Relaxed structures: Ga8PAs7

In Ga8PAs7, one As atom in 21 (site 1 of 3) was replaced by Ge, Se or Te. All runs used one cell of 48 atoms, in which the atoms and the lattice relaxed.

Ge substituting for As (site 1 of 3) in Ga8PAs7 (Fmm2), 1 in 21, relaxed in r2SCAN:
48
Lattice="0 7.9586 5.6457 0 7.9579 -5.6447 -11.9707 -0.0004 -5.6452" pbc="T T T"
Ga -11.965 5.949 -8.469
As -3.985 7.948 -7.053
P -7.98 7.957 -7.061
As -11.965 11.964 -7.055
Ga -9.942 3.977 -5.66
Ga -6.019 3.977 -5.66
Ga -9.929 7.948 -5.689
Ga -6.032 7.948 -5.689
Ga -1.949 7.959 -5.675
Ga -9.974 11.937 -5.629
Ga -5.987 11.937 -5.629
As -9.985 1.978 -4.226
As -9.987 5.978 -4.227
As -5.973 5.978 -4.227
As -1.996 5.982 -4.231
As -9.973 9.92 -4.237
As -5.988 9.92 -4.237
As -1.997 9.935 -4.231
As -9.969 13.952 -4.235
Ga -7.98 1.925 -2.809
Ga -3.988 1.992 -2.815
Ga -7.98 5.96 -2.833
Ga -3.989 6.039 -2.793
Ga -11.966 9.894 -2.8
Ga -3.995 9.894 -2.8
Ga -7.98 9.995 -2.813
Ga -0.002 9.951 -2.815
Ga -3.996 13.907 -2.824
Ga -7.98 13.955 -2.783
As -7.98 3.954 -1.409
As -3.996 4.006 -1.411
As -0.005 3.952 -1.399
As -0.005 7.948 -1.408
As -7.98 7.963 -1.418
P -3.986 7.968 -1.409
As -3.985 11.91 -1.399
Ge -7.98 11.962 -1.405
Ga -2.001 3.98 0.009
Ga -10.02 7.967 -0.043
Ga -5.941 7.967 -0.043
Ga -2.042 7.959 -0.03
Ga -1.989 11.938 0.01
As -5.992 5.994 1.409
As -1.994 5.983 1.414
As -5.976 9.937 1.419
As -1.993 9.935 1.414
Ga -0.001 6.039 2.852
P -0.004 7.968 4.236

Ge substituting for As (site 1 of 3) in Ga8PAs7 (Fmm2), 1 in 21, relaxed in PBEsol:
48
Lattice="0 7.9449 5.6364 0 7.944 -5.6352 -11.9532 -0.0004 -5.6358" pbc="T T T"
Ga -11.947 5.936 -8.456
P -7.969 7.943 -7.05
As -3.979 7.932 -7.041
As -11.947 11.945 -7.044
Ga -9.913 7.933 -5.682
Ga -6.025 7.933 -5.682
Ga -1.944 7.945 -5.666
Ga -9.928 3.97 -5.649
Ga -6.009 3.97 -5.649
Ga -9.959 11.916 -5.618
Ga -5.979 11.916 -5.618
As -9.97 1.974 -4.22
As -9.974 5.967 -4.22
As -5.964 5.967 -4.22
As -1.993 5.972 -4.223
As -9.958 9.901 -4.23
As -5.98 9.901 -4.23
As -1.995 9.918 -4.223
As -9.953 13.931 -4.228
Ga -7.969 1.919 -2.805
Ga -3.982 1.989 -2.809
Ga -7.969 5.949 -2.828
Ga -3.983 6.032 -2.787
Ga -11.948 9.875 -2.796
Ga -3.99 9.875 -2.796
Ga -0.003 9.933 -2.809
Ga -7.969 9.978 -2.808
Ga -7.969 13.935 -2.778
Ga -3.991 13.881 -2.819
As -7.969 3.945 -1.407
As -0.005 3.943 -1.396
As -3.991 4.001 -1.408
As -7.969 7.949 -1.416
As -0.006 7.933 -1.405
P -3.979 7.955 -1.406
Ge -7.969 11.944 -1.404
As -3.98 11.888 -1.395
Ga -1.999 3.973 0.009
Ga -2.041 7.945 -0.03
Ga -10.008 7.953 -0.046
Ga -5.93 7.953 -0.046
Ga -1.985 11.918 0.01
As -5.985 5.986 1.407
As -1.991 5.973 1.413
As -5.967 9.919 1.417
As -1.99 9.918 1.412
Ga -0.001 6.033 2.849
P -0.005 7.955 4.23

Se substituting for As (site 1 of 3) in Ga8PAs7 (Fmm2), 1 in 21, relaxed in r2SCAN:
48
Lattice="0 8.0076 5.6575 0 8.0072 -5.657 -12.0061 -0.0002 -5.6573" pbc="T T T"
P -8.004 8.014 -7.06
As -3.997 8.014 -7.072
Ga -9.97 8.011 -5.699
Ga -6.038 8.011 -5.699
Ga -1.954 8.008 -5.688
Ga -10.007 12.011 -5.654
Ga -6.001 12.011 -5.654
Ga -10.088 4.003 -5.588
Ga -5.92 4.003 -5.588
As -10 1.972 -4.239
As -10.001 6.035 -4.239
As -6.007 6.035 -4.239
As -2.003 6.02 -4.245
As -10.022 9.999 -4.246
As -5.986 9.999 -4.246
As -2 9.994 -4.245
As -10.02 14.023 -4.245
Ga -8.004 9.928 -2.886
Ga -8.004 14.163 -2.866
Ga -8.004 1.943 -2.799
Ga -3.996 2.016 -2.826
Ga -8.004 5.989 -2.823
Ga -0.011 6.007 -2.822
Ga -3.995 6.066 -2.803
Ga -3.991 9.934 -2.8
Ga -0.006 10.024 -2.825
Ga -3.991 14.015 -2.822
As -8.004 3.975 -1.412
As -3.999 4.032 -1.416
As -0.007 3.976 -1.429
As -8.004 7.996 -1.398
P -3.997 8.002 -1.415
As -0.005 8.014 -1.415
Se -8.004 12.039 -1.416
As -3.995 11.983 -1.429
As -0.003 12.039 -1.416
Ga -2.004 4.004 0.017
Ga -10.064 8.004 -0.041
Ga -5.944 8.004 -0.041
Ga -2.048 8.008 -0.031
Ga -1.998 12.011 0.017
As -5.988 6.015 1.412
As -1.999 6.021 1.412
As -6.008 9.979 1.419
As -2.002 9.995 1.412
Ga -0.007 6.066 2.854
Ga -0.011 9.934 2.857
P -0.005 8.002 4.242

Se substituting for As (site 1 of 3) in Ga8PAs7 (Fmm2), 1 in 21, relaxed in PBEsol:
48
Lattice="0 7.9956 5.6486 0 7.9941 -5.6464 -11.9874 -0.0008 -5.6475" pbc="T T T"
As -3.991 8.003 -7.058
P -7.992 8 -7.044
Ga -9.952 7.999 -5.689
Ga -6.031 7.999 -5.689
Ga -1.949 7.995 -5.68
Ga -10.068 3.997 -5.581
Ga -5.915 3.997 -5.581
Ga -9.992 11.992 -5.644
As -9.983 1.966 -4.232
As -9.985 6.027 -4.231
As -5.998 6.027 -4.231
As -2.001 6.012 -4.238
As -10.008 9.984 -4.237
As -5.975 9.984 -4.237
As -1.997 9.977 -4.237
As -10.005 13.999 -4.235
Ga -7.992 9.918 -2.876
Ga -7.992 14.139 -2.857
Ga -7.992 1.936 -2.793
Ga -3.99 2.015 -2.822
Ga -7.992 5.979 -2.816
Ga -0.012 5.998 -2.815
Ga -3.989 6.059 -2.798
Ga -3.984 9.915 -2.793
Ga -0.006 10.01 -2.82
Ga -3.984 13.993 -2.814
As -7.992 3.966 -1.41
As -3.992 4.028 -1.414
As -0.008 3.967 -1.428
As -7.992 7.983 -1.392
P -3.992 7.987 -1.412
As -0.004 8.003 -1.411
Se -7.992 12.022 -1.413
As -3.988 11.962 -1.427
As -0.004 12.023 -1.413
Ga -5.991 3.998 0.003
Ga -1.999 3.998 0.018
Ga -10.05 7.99 -0.04
Ga -5.933 7.99 -0.04
Ga -2.047 7.995 -0.033
Ga -1.997 11.993 0.019
As -5.978 6.005 1.411
As -1.995 6.013 1.409
As -6 9.962 1.417
As -1.999 9.978 1.41
Ga -0.006 6.059 2.849
Ga -0.011 9.915 2.854
P -0.004 7.988 4.236

Te substituting for As (site 1 of 3) in Ga8PAs7 (Fmm2), 1 in 21, relaxed in r2SCAN:
48
Lattice="0 8.0207 5.676 0 8.0197 -5.6747 -12.0615 -0.0005 -5.6754" pbc="T T T"
As -4.001 8.015 -7.092
P -8.041 8.052 -7.087
As -12.053 12.058 -7.093
Ga -10.029 8.013 -5.738
Ga -6.053 8.013 -5.738
Ga -1.964 8.02 -5.695
Ga -10.048 12.031 -5.674
Ga -10.237 4.01 -5.537
Ga -5.845 4.01 -5.537
As -2.011 6.027 -4.253
As -10.084 9.998 -4.281
As -5.998 9.998 -4.281
As -2.012 10.013 -4.253
As -10.08 14.062 -4.279
As -10.065 1.961 -4.229
As -10.066 6.06 -4.229
As -6.016 6.06 -4.229
Ga -8.041 9.847 -2.973
Ga -8.041 14.28 -2.949
Ga -8.041 1.965 -2.81
Ga -4.002 2.008 -2.822
Ga -8.041 5.983 -2.835
Ga -0.013 6.015 -2.834
Ga -4.003 6.086 -2.799
Ga -4.007 9.951 -2.81
Ga -0.018 10.028 -2.821
Ga -4.007 14.036 -2.833
As -8.041 3.983 -1.413
As -4.029 4.038 -1.418
As -0.043 3.983 -1.43
As -8.041 7.984 -1.405
P -4.002 8.025 -1.416
As -0.019 8.015 -1.416
As -3.978 12.003 -1.429
Te -8.041 12.056 -1.42
Ga -10.124 8.028 -0.059
Ga -5.958 8.028 -0.059
Ga -6.034 4.011 0
Ga -2.037 4.01 0.016
Ga -2.057 8.02 -0.019
Ga -1.984 12.031 0.017
As -6.002 6.042 1.396
As -2.01 6.027 1.422
As -6.017 9.982 1.447
As -2.008 10.013 1.422
Ga -0.018 6.086 2.877
Ga -0.014 9.952 2.865
P -0.018 8.025 4.259

Te substituting for As (site 1 of 3) in Ga8PAs7 (Fmm2), 1 in 21, relaxed in PBEsol:
48
Lattice="0 8.0163 5.6677 0 8.0121 -5.6619 -12.0287 -0.0021 -5.6648" pbc="T T T"
P -8.019 8.044 -7.07
As -3.99 8.007 -7.077
As -12.02 12.049 -7.078
Ga -9.999 8.007 -5.725
Ga -6.039 8.007 -5.725
Ga -1.956 8.013 -5.681
Ga -10.021 12.02 -5.658
Ga -6.017 12.02 -5.658
Ga -10.207 4.006 -5.525
Ga -5.831 4.006 -5.525
As -10.059 9.989 -4.272
As -5.979 9.989 -4.272
As -10.054 14.049 -4.268
As -10.036 1.955 -4.222
As -2.006 6.021 -4.246
As -10.037 6.057 -4.221
As -6.001 6.057 -4.221
As -2.006 10.004 -4.245
Ga -8.019 9.842 -2.96
Ga -8.019 14.268 -2.936
Ga -8.019 1.959 -2.802
Ga -3.992 2.008 -2.815
Ga -8.019 5.978 -2.825
Ga -0.013 6.01 -2.825
Ga -3.992 6.083 -2.791
Ga -3.996 9.94 -2.801
Ga -0.017 10.022 -2.812
Ga -3.996 14.024 -2.822
As -8.019 3.977 -1.41
As -4.018 4.037 -1.417
As -0.042 3.977 -1.43
As -8.019 7.976 -1.397
P -3.99 8.017 -1.412
As -0.02 8.009 -1.412
Te -8.019 12.048 -1.415
As -3.968 11.991 -1.427
Ga -10.098 8.022 -0.056
Ga -5.94 8.022 -0.056
Ga -2.03 4.008 0.017
Ga -2.054 8.015 -0.016
Ga -1.98 12.022 0.02
As -5.984 6.037 1.394
As -2.003 6.023 1.419
As -6.002 9.971 1.445
As -2.003 10.006 1.42
Ga -0.017 6.085 2.874
Ga -0.014 9.942 2.864
P -0.019 8.019 4.253
